Relaxed structures: Li8ZrO6

In Li8ZrO6 at 9 GPa, every Zr atom was replaced by Ti, V or Sn. Each began in the structure of Li8ZrO6, and the atoms and the lattice relaxed at 9 GPa within its symmetry.

Li8ZrO6 (R-3), at 9 GPa, relaxed in PBEsol (VASP):
{"group": "R-3", "cell": {"a": 5.316, "c": 15.061}, "sites": [["Li", "6c", 0, 0, 0.3402], ["Li", "18f", 0.0144, 0.3684, 0.8776], ["O", "18f", 0.008, 0.3209, 0.0816], ["Zr", "3a", 0, 0, 0]]}

Li8VO6 (R-3), at 9 GPa, spin-polarized, relaxed in PBEsol (VASP):
{"group": "R-3", "cell": {"a": 5.198, "c": 14.419}, "sites": [["Li", "6c", 0, 0, 0.3384], ["Li", "18f", 0.0144, 0.6454, 0.8812], ["O", "18f", 0.0087, 0.6981, 0.0779], ["V", "3a", 0, 0, 0]]}

Li8SnO6 (R-3), at 9 GPa, relaxed in PBEsol (VASP):
{"group": "R-3", "cell": {"a": 5.316, "c": 14.894}, "sites": [["Li", "6c", 0, 0, 0.3412], ["Li", "18f", 0.0167, 0.371, 0.8789], ["O", "18f", 0.0102, 0.3205, 0.0814], ["Sn", "3a", 0, 0, 0]]}
